Relaxed structures: VCo2Ge

In VCo2Ge, every Ge atom was replaced by Si, Ga, Sn or Pb. Each began in the structure of VCo2Ge, and the atoms and the lattice relaxed within its symmetry.

VCo2Ge (Fm-3m), spin-polarized, relaxed in PBEsol (our DFT code):
{"group": "Fm-3m", "cell": {"a": 5.692}, "sites": [["Co", "8c", 0.25, 0.25, 0.25], ["Ge", "4b", 0, 0, 0.5], ["V", "4a", 0, 0, 0]]}

VCo2Ge (started in Fm-3m), spin-polarized, relaxed in LDA (GPAW) (doubtful):
{"group": "I4/mmm", "cell": {"a": 3.985, "c": 5.644}, "sites": [["Co", "4d", 0, 0.5, 0.25], ["Ge", "2b", 0, 0, 0.5], ["V", "2a", 0, 0, 0]]}

VCo2Ge (Fm-3m), spin-polarized, relaxed in r2SCAN (our DFT code):
{"group": "Fm-3m", "cell": {"a": 5.723}, "sites": [["Co", "8c", 0.25, 0.25, 0.25], ["Ge", "4b", 0, 0, 0.5], ["V", "4a", 0, 0, 0]]}

VCo2Si (Fm-3m), spin-polarized, unstable to distortion according to a learned potential, relaxed in PBEsol (our DFT code):
{"group": "Fm-3m", "cell": {"a": 5.603}, "sites": [["Co", "8c", 0.25, 0.25, 0.25], ["Si", "4b", 0, 0, 0.5], ["V", "4a", 0, 0, 0]]}

VCo2Si (Fm-3m), spin-polarized, unstable to distortion according to a learned potential, relaxed in r2SCAN (our DFT code):
{"group": "Fm-3m", "cell": {"a": 5.63}, "sites": [["Co", "8c", 0.25, 0.25, 0.25], ["Si", "4b", 0, 0, 0.5], ["V", "4a", 0, 0, 0]]}

VCo2Si (Fm-3m), spin-polarized, unstable to distortion according to a learned potential, relaxed in HSE06 (our DFT code):
{"group": "Fm-3m", "cell": {"a": 5.64}, "sites": [["Co", "8c", 0.25, 0.25, 0.25], ["Si", "4b", 0, 0, 0.5], ["V", "4a", 0, 0, 0]]}

VCo2Ga (Fm-3m), spin-polarized, relaxed in PBEsol (our DFT code):
{"group": "Fm-3m", "cell": {"a": 5.684}, "sites": [["Co", "8c", 0.25, 0.25, 0.25], ["Ga", "4b", 0, 0, 0.5], ["V", "4a", 0, 0, 0]]}

VCo2Ga (started in Fm-3m), spin-polarized, relaxed in LDA (GPAW):
{"group": "I4/mmm", "cell": {"a": 3.986, "c": 5.643}, "sites": [["Co", "4d", 0, 0.5, 0.25], ["Ga", "2b", 0, 0, 0.5], ["V", "2a", 0, 0, 0]]}

VCo2Sn (Fm-3m), spin-polarized, relaxed in PBEsol (our DFT code):
{"group": "Fm-3m", "cell": {"a": 5.937}, "sites": [["Co", "8c", 0.25, 0.25, 0.25], ["Sn", "4b", 0, 0, 0.5], ["V", "4a", 0, 0, 0]]}

VCo2Sn (started in Fm-3m), spin-polarized, relaxed in LDA (GPAW) (doubtful):
{"group": "I4/mmm", "cell": {"a": 4.147, "c": 5.876}, "sites": [["Co", "4d", 0, 0.5, 0.25], ["Sn", "2b", 0, 0, 0.5], ["V", "2a", 0, 0, 0]]}

VCo2Pb (Fm-3m), spin-polarized, relaxed in PBEsol (our DFT code):
{"group": "Fm-3m", "cell": {"a": 6.035}, "sites": [["Co", "8c", 0.25, 0.25, 0.25], ["Pb", "4b", 0, 0, 0.5], ["V", "4a", 0, 0, 0]]}

VCo2Pb (started in Fm-3m), spin-polarized, relaxed in LDA (GPAW):
{"group": "I4/mmm", "cell": {"a": 4.213, "c": 5.973}, "sites": [["Co", "4d", 0, 0.5, 0.25], ["Pb", "2b", 0, 0, 0.5], ["V", "2a", 0, 0, 0]]}

VCo2Pb (I4/mmm), held on the lattice of VCo2Ge, spin-polarized, relaxed in PBEsol (our DFT code):
{"group": "I4/mmm", "cell": {"a": 4.023, "c": 5.698}, "sites": [["Co", "4d", 0, 0.5, 0.25], ["Pb", "2b", 0, 0, 0.5], ["V", "2a", 0, 0, 0]]}

VCo2Pb (I4/mmm), held on the lattice of VCo2Ge, spin-polarized, relaxed in LDA (GPAW) (doubtful):
{"group": "I4/mmm", "cell": {"a": 3.983, "c": 5.648}, "sites": [["Co", "4d", 0, 0.5, 0.25], ["Pb", "2b", 0, 0, 0.5], ["V", "2a", 0, 0, 0]]}

VCo2Pb (I4/mmm), held on the lattice of VCo2Ge, spin-polarized, relaxed in r2SCAN (our DFT code) (doubtful):
{"group": "I4/mmm", "cell": {"a": 4.047, "c": 5.725}, "sites": [["Co", "4d", 0, 0.5, 0.25], ["Pb", "2b", 0, 0, 0.5], ["V", "2a", 0, 0, 0]]}

VCo2Pb (I4/mmm), held on the lattice of VCo2Ge, spin-polarized, relaxed in HSE06 (our DFT code) (doubtful):
{"group": "I4/mmm", "cell": {"a": 4.05, "c": 5.747}, "sites": [["Co", "4d", 0, 0.5, 0.25], ["Pb", "2b", 0, 0, 0.5], ["V", "2a", 0, 0, 0]]}
